Relaxed structures: Y2Si2O7

In Y2Si2O7, a fraction x of the Y atoms was replaced by Sc. Every composition used one cell of 11 atoms with 2 of these sites, and the atoms and the lattice relaxed.

YScSi2O7 (C2), relaxed in PBEsol (VASP):
{"group": "C2", "cell": {"a": 6.689, "b": 8.675, "c": 4.695, "beta": 101.64}, "sites": [["O", "2b", 0, 0.9624, 0.5], ["O", "4c", 0.1136, 0.503, 0.2794], ["O", "4c", 0.2165, 0.1584, 0.2245], ["O", "4c", 0.2443, 0.3502, 0.7884], ["Sc", "2a", 0, 0.3142, 0], ["Si", "4c", 0.2216, 0.9987, 0.413], ["Y", "2a", 0, 0.7025, 0]]}
